Relaxed structures: Ta3Mo

Films of Ta3Mo were cut with (001) or (110) faces. Each has the bulk's composition, and bare surfaces. Indices refer to the conventional cell of the ordered crystal (Imma). On the cubic axes of the simpler crystal in which Mo and Ta aren't told apart, (001) is of the type {110} and (110) is of the type {211}. The in-plane lattice was held at the bulk's, and all atoms relaxed.

Ta3Mo (Imma), relaxed in r2SCAN:
{"group": "Imma", "cell": {"a": 3.258, "b": 4.592, "c": 18.566}, "sites": [["Mo", "4e", 0, 0.25, 0.3094], ["Ta", "4e", 0, 0.25, 0.0673], ["Ta", "4e", 0, 0.25, 0.56], ["Ta", "4e", 0, 0.25, 0.8131]]}

Ta3Mo (Imma), relaxed in PBEsol:
{"group": "Imma", "cell": {"a": 3.233, "b": 4.572, "c": 18.406}, "sites": [["Mo", "4e", 0, 0.25, 0.8095], ["Ta", "4e", 0, 0.25, 0.0606], ["Ta", "4e", 0, 0.25, 0.3128], ["Ta", "4e", 0, 0.25, 0.567]]}

The (001) surface of Ta3Mo (Imma), 9.2 Å film, relaxed in r2SCAN:
8
Lattice="4.5916 0 0 0 3.258 0 0 0 19.9744" pbc="T T F"
Ta 1.148 0 6.545
Ta 3.444 1.629 6.685
Ta 1.148 1.629 8.815
Mo 3.444 0 8.887
Mo 3.444 1.629 11.087
Ta 1.148 0 11.159
Ta 3.444 0 13.289
Ta 1.148 1.629 13.429

The (001) surface of Ta3Mo (Imma), 9.2 Å film, relaxed in PBEsol:
8
Lattice="4.5722 0 0 0 3.2326 0 0 0 19.9744" pbc="T T F"
Ta 1.143 0 6.586
Ta 3.429 1.616 6.698
Ta 1.143 1.616 8.829
Mo 3.429 0 8.887
Ta 1.143 0 11.146
Mo 3.429 1.616 11.087
Ta 3.429 0 13.277
Ta 1.143 1.616 13.389

The (110) surface of Ta3Mo (Imma), 7.9 Å film, relaxed in r2SCAN:
24
Lattice="5.6301 0 0 -2.815 9.2824 0 0 0 19.5988" pbc="T T F"
Ta 4.493 1.086 6.575
Ta 1.705 1.362 6.606
Mo 1.788 5.674 6.691
Ta -1.11 5.795 6.725
Ta 0.041 8.209 7.727
Ta -0.033 3.428 7.807
Mo 2.783 3.516 7.834
Ta 2.835 8.064 7.759
Ta 0.914 1.143 9.136
Ta 3.722 1.211 9.15
Ta 0.944 5.81 9.088
Mo 3.754 5.764 9.153
Mo -0.941 3.518 10.446
Ta -0.91 8.071 10.449
Ta 1.869 3.472 10.511
Ta 1.899 8.139 10.463
Ta -0.023 1.218 11.84
Mo 0.03 5.766 11.765
Ta 2.846 5.854 11.792
Ta 2.772 1.073 11.872
Ta 3.923 3.487 12.874
Mo 1.025 3.609 12.908
Ta 1.108 7.921 12.993
Ta -1.681 8.197 13.023

The (110) surface of Ta3Mo (Imma), 7.9 Å film, relaxed in PBEsol:
24
Lattice="5.5995 0 0 -2.7997 9.2028 0 0 0 19.5988" pbc="T T F"
Ta 4.475 1.097 6.606
Ta 1.699 1.332 6.628
Mo 1.78 5.637 6.722
Ta -1.106 5.746 6.73
Ta 0.038 8.126 7.745
Ta -0.03 3.411 7.82
Mo 2.776 3.482 7.847
Ta 2.82 8.004 7.771
Ta 0.907 1.138 9.147
Ta 0.934 5.757 9.107
Ta 3.704 1.197 9.161
Mo 3.733 5.717 9.159
Mo -0.935 3.486 10.44
Ta -0.906 8.005 10.438
Ta 1.863 3.446 10.492
Ta 1.89 8.064 10.452
Ta -0.023 1.198 11.828
Mo 0.021 5.721 11.752
Ta 2.828 5.792 11.778
Ta 2.759 1.077 11.854
Ta 3.904 3.457 12.869
Mo 1.018 3.566 12.877
Ta 1.099 7.871 12.971
Ta -1.678 8.106 12.993
